Crystal record: B3N2P (Amm2)

The starting structure is that of BN (P6_3/mmc), with 1/3 of the N replaced by P in one ordered arrangement.

Method
Our DFT code relaxed the cell in r2SCAN+D3(BJ), with our DFT code's soft PAW datasets, plane waves to 500 eV, Gaussian smearing of 0.02 eV. That geometry also served for the hybrid HSE06@PBE (GPAW).

Computing times, on virtual CPUs of a shared Intel Xeon (Granite Rapids) server
Method | k-points | One run
r2SCAN+D3(BJ) (our DFT code) | 9×9×4 | 2.8 min on 1 CPU
r2SCAN+D3(BJ) (VASP) | 9×9×4 | not given
r2SCAN+rVV10 (VASP) | 9×9×4 | not given
HSE06@PBE (GPAW) | 5×5×2 | not given
One run is the wall time to compute the 12-atom cell from scratch, at fixed geometry with those k-points, plus any analysis of its bands, orbitals and charges, which differs between methods.

A machine-learned potential finds that this structure, once disturbed, distorts and gains at least 331 meV per atom. The HSE06@PBE k-mesh misses a band edge, which was reached by a step of 0.63 eV along the r2SCAN+D3(BJ) bands. The formation energy's elemental references include orthorhombic P. In r2SCAN+D3(BJ), the conduction edge lies off the points of symmetry and was only roughly located, which at times puts the electron mass 10% or more off.

Properties
Method | Band gap (eV) | Formation energy (eV/atom) | Volume per atom (Å³) | Harmonic-mean electron mass (m_e)
r2SCAN+D3(BJ) | 1.00 | −0.326 | 11.25 | 0.267
HSE06@PBE | 1.50 | n/a | n/a | n/a

In r2SCAN+D3(BJ) the gap is indirect; the valence edge is mainly B p and P p; the conduction edge is mainly B p. In VASP, r2SCAN+D3(BJ) gives a formation energy of −0.367 eV/atom.

Stability
At 0 K, the machine-learned potential MACE-MPA-0+D3(BJ) finds it unstable, with imaginary vibration at the zone centre (down to 303i cm⁻¹).

Structure
The crystal is orthorhombic (Amm2). Its primitive cell in extended XYZ format, in Å:
12
Lattice="0 2.7365 0 0 -1.3682 -7.2439 -6.8091 0 0" pbc="T T T"
B -3.405 1.368 -7.242
B 0 0 -0.017
B -3.405 1.368 -2.665
B 0 1.368 -2.426
B -3.405 0 -4.572
B 0 0 -4.848
N 0 1.368 -0.812
N 0 0 -3.227
N 0 1.368 -5.64
N -3.405 1.368 -4.038
P -3.405 0 -6.294
P -3.405 0 -1.682